Relaxed structures: V2CN

A uniaxial stress strained V2CN along [0001]. Positive strain is tensile. The atoms and the rest of the lattice relaxed, so that the only stress is the imposed one.

V2CN (P-3m1), spin-polarized, relaxed in PBEsol (VASP):
{"group": "P-3m1", "cell": {"a": 2.775, "c": 10.486}, "sites": [["C", "2d", "1/3", "2/3", 0.625], ["N", "2d", "1/3", "2/3", 0.8767], ["V", "1a", 0, 0, 0], ["V", "1b", 0, 0, 0.5], ["V", "2c", 0, 0, 0.2489]]}

V2CN (P-3m1), -2% uniaxial strain along [0001], spin-polarized, relaxed in PBEsol (VASP):
{"group": "P-3m1", "cell": {"a": 2.792, "c": 10.276}, "sites": [["C", "2d", "1/3", "2/3", 0.6249], ["N", "2d", "1/3", "2/3", 0.8769], ["V", "1a", 0, 0, 0], ["V", "1b", 0, 0, 0.5], ["V", "2c", 0, 0, 0.249]]}

V2CN (P-3m1), -1% uniaxial strain along [0001], spin-polarized, relaxed in PBEsol (VASP):
{"group": "P-3m1", "cell": {"a": 2.783, "c": 10.381}, "sites": [["C", "2d", "1/3", "2/3", 0.625], ["N", "2d", "1/3", "2/3", 0.8768], ["V", "1a", 0, 0, 0], ["V", "1b", 0, 0, 0.5], ["V", "2c", 0, 0, 0.249]]}

V2CN (P-3m1), +1% uniaxial strain along [0001], spin-polarized, relaxed in PBEsol (VASP):
{"group": "P-3m1", "cell": {"a": 2.768, "c": 10.591}, "sites": [["C", "2d", "1/3", "2/3", 0.6251], ["N", "2d", "1/3", "2/3", 0.8767], ["V", "1a", 0, 0, 0], ["V", "1b", 0, 0, 0.5], ["V", "2c", 0, 0, 0.2488]]}

V2CN (P-3m1), +2% uniaxial strain along [0001], spin-polarized, relaxed in PBEsol (VASP):
{"group": "P-3m1", "cell": {"a": 2.76, "c": 10.696}, "sites": [["C", "2d", "1/3", "2/3", 0.6251], ["N", "2d", "1/3", "2/3", 0.8766], ["V", "1a", 0, 0, 0], ["V", "1b", 0, 0, 0.5], ["V", "2c", 0, 0, 0.2486]]}

V2CN (P-3m1), +2% uniaxial strain along [0001], other dimensions held, spin-polarized, relaxed in PBEsol (VASP):
{"group": "P-3m1", "cell": {"a": 2.775, "c": 10.696}, "sites": [["C", "2d", "1/3", "2/3", 0.6251], ["N", "2d", "1/3", "2/3", 0.8767], ["V", "1a", 0, 0, 0], ["V", "1b", 0, 0, 0.5], ["V", "2c", 0, 0, 0.2487]]}
